Relaxed structures: Ca3GeO

In Ca3GeO, a fraction x of the Ge atoms was replaced by Si. Every composition used one cell of 10 atoms with 2 of these sites, and the atoms and the lattice relaxed.

Ca6SiGeO2 (Fm-3m), relaxed in HSE06:
{"group": "Fm-3m", "cell": {"a": 9.419}, "sites": [["Ca", "24d", 0, 0.25, 0.25], ["Ge", "4b", 0, 0, 0.5], ["O", "8c", 0.25, 0.25, 0.25], ["Si", "4a", 0, 0, 0]]}

Ca6SiGeO2 (Fm-3m), relaxed in r2SCAN:
{"group": "Fm-3m", "cell": {"a": 9.4}, "sites": [["Ca", "24d", 0, 0.25, 0.25], ["Ge", "4b", 0, 0, 0.5], ["O", "8c", 0.25, 0.25, 0.25], ["Si", "4a", 0, 0, 0]]}

Ca6SiGeO2 (Fm-3m), relaxed in r2SCAN+rVV10:
{"group": "Fm-3m", "cell": {"a": 9.369}, "sites": [["Ca", "24d", 0, 0.25, 0.25], ["Ge", "4b", 0, 0, 0.5], ["O", "8c", 0.25, 0.25, 0.25], ["Si", "4a", 0, 0, 0]]}

Ca3SiO (Pm-3m), relaxed in LDA:
{"group": "Pm-3m", "cell": {"a": 4.597}, "sites": [["Ca", "3c", 0, 0.5, 0.5], ["O", "1b", 0.5, 0.5, 0.5], ["Si", "1a", 0, 0, 0]]}

Ca3SiO (Pm-3m), relaxed in r2SCAN+rVV10:
{"group": "Pm-3m", "cell": {"a": 4.682}, "sites": [["Ca", "3c", 0, 0.5, 0.5], ["O", "1b", 0.5, 0.5, 0.5], ["Si", "1a", 0, 0, 0]]}
